Relaxed structures: MgPtAgGa

In MgPtAgGa, every Mg atom was replaced by Zn or In. Each began in the structure of MgPtAgGa, and the atoms and the lattice relaxed within its symmetry.

InPtAgGa (F-43m), held on the lattice of MgPtAgGa, relaxed in PBEsol (Quantum ESPRESSO):
{"group": "F-43m", "cell": {"a": 6.333}, "sites": [["Ag", "4d", 0.25, 0.25, 0.75], ["Ga", "4c", 0.25, 0.25, 0.25], ["In", "4b", 0, 0, 0.5], ["Pt", "4a", 0, 0, 0]]}
